Mn2AlSi (I4/mmm)

The starting structure is a calculated one from the Alexandria database (agm003169227).

Our DFT code relaxed the cell in r2SCAN, with our DFT code's soft PAW datasets, plane waves to 500 eV, Gaussian smearing of 0.1 eV. That geometry also served for the hybrid HSE06 (our DFT code). A copy was also relaxed with PBEsol (our DFT code).

Computing times, on virtual CPUs of a shared AMD EPYC server
Method | k-points | One run
r2SCAN (our DFT code) | 13×13×13 | 86 s on 1 CPU
r2SCAN (GPAW) | 13×13×13 | not given
PBEsol (our DFT code) | 13×13×13 | 38 s on 1 CPU
r2SCAN+rVV10 (our DFT code) | 13×13×13 | 33 s on 1 CPU
HSE06 (our DFT code) | 12×12×12 | 94 s on 12 CPUs
HISS (our DFT code) | 12×12×12 | 44 s on 12 CPUs
PBEsol+DMFT (w2dynamics) | 10×10×10 | not given
One run is the wall time to compute the 4-atom cell from scratch, at fixed geometry with those k-points, plus any analysis of its bands, orbitals and charges, which differs between methods. DMFT's k-points and times are for primitive cells, which can have fewer atoms, and one run covers its bands and all the iterations of its loop.

r2SCAN tends to overstate a metal's moments. The formation energy's elemental references include antiferromagnetic fcc Mn. HSE06 tends to make a metal's bands too wide and its moments too large, so a GGA is often nearer to measurement. The spins were started parallel, and another order may lie lower.

The crystal is tetragonal (I4/mmm). Its primitive cell in JSON:
{"lattice_angstrom": [[-1.8565, 1.8565, 3.5882], [1.8565, -1.8565, 3.5882], [1.8565, 1.8565, -3.5882]], "species": ["Al", "Si", "Mn", "Mn"], "fractional": [[0.0, 0.0, 0.0], [0.5, 0.5, 0.0], [0.75, 0.25, 0.5], [0.25, 0.75, 0.5]]}

Property | Method and value
Formation energy (eV/atom) | r2SCAN gives −0.301, PBEsol gives −0.318
Spin moment per atom (μB) | r2SCAN gives 1.20, HSE06 gives 1.55, PBEsol gives 0.98
Volume per atom (Å³) | r2SCAN gives 12.37, PBEsol gives 11.86
Bulk modulus (GPa) | PBEsol gives 176

It has no band gap in r2SCAN, and the states at the Fermi level are mainly Mn d. It has none in HSE06 or HISS either. The machine-learned potential MACE-MPA-0 has no result, as it relaxes the parent to another structure. Dynamical mean-field theory (PBEsol+DMFT in w2dynamics; U = 6 eV and J = 0.76 eV on Mn d) describes the paramagnet at 600 K. Such results depend on U and J. The paramagnet is a bad metal, in which d electrons of Mn scatter too strongly to form quasiparticles, so it has no mass enhancement. It has unscreened d moments of up to 2.1 μB.

At 0 K, PBEsol finds no imaginary vibration at the zone centre.